Trigonal Zr4Mo2C3 from first principles

Zr4Mo2C3 was derived from Ta4Cr2C3 (P3m1; itself made from Ta2C by substitution) by replacing Cr by Mo, then replacing Ta by Zr.

r2SCAN: meta-GGA DFT (our DFT code), gave the structure
HSE06: hybrid DFT (our DFT code), at the r2SCAN geometry
PBEsol: plane-wave DFT (VASP), relaxed for itself

Computing times, on virtual CPUs of a shared AMD EPYC server
Method | k-points | One run
r2SCAN (our DFT code) | 11×11×2 | 40 s on 1 CPU
r2SCAN (VASP) | 11×11×2 | not given
PBEsol (VASP) | 11×11×2 | not given
v2-sregTM (VASP) | 11×11×2 | not given
SCAN (VASP) | 11×11×2 | not given
HSE06 (our DFT code) | 10×10×2 | 50 s on 4 CPUs
One run is the wall time to compute the 9-atom cell from scratch, at fixed geometry with those k-points, plus any analysis of its bands, orbitals and charges, which differs between methods.

The formation energy's elemental references include diamond-cubic C. HSE06 tends to make a metal's bands too wide and its moments too large, so a GGA is often nearer to measurement. The density of states is a broadened average over interpolated bands, and can be 20% or more from the value at the Fermi level itself.

{"space_group": "P3m1 (No. 156)", "abc_angstrom": [3.218, 3.218, 15.486], "angles": [90, 90, 120], "sites": [["C", "1a", 0, 0, 0.0161], ["C", "1a", 0, 0, 0.3373], ["C", "1a", 0, 0, 0.6583], ["Mo", "1b", 0.3333, 0.6667, 0.0864], ["Mo", "1b", 0.3333, 0.6667, 0.4078], ["Zr", "1c", 0.6667, 0.3333, 0.2499], ["Zr", "1c", 0.6667, 0.3333, 0.5724], ["Zr", "1b", 0.3333, 0.6667, 0.7426], ["Zr", "1c", 0.6667, 0.3333, 0.9292]]}

Method | Formation energy (eV/atom) | Volume per atom (Å³) | Density of states at E_F (states/eV per atom)
r2SCAN | −0.501 | 15.43 | 0.94
HSE06 | n/a | n/a | 0.58
PBEsol | −0.459 | 15.01 | 0.99

It has no band gap in r2SCAN, and the states at the Fermi level are mainly Zr d and Mo d. It has none in HSE06 either.

At 0 K, the machine-learned potential PET-OMat-S finds no imaginary vibration in a supercell of 36 atoms.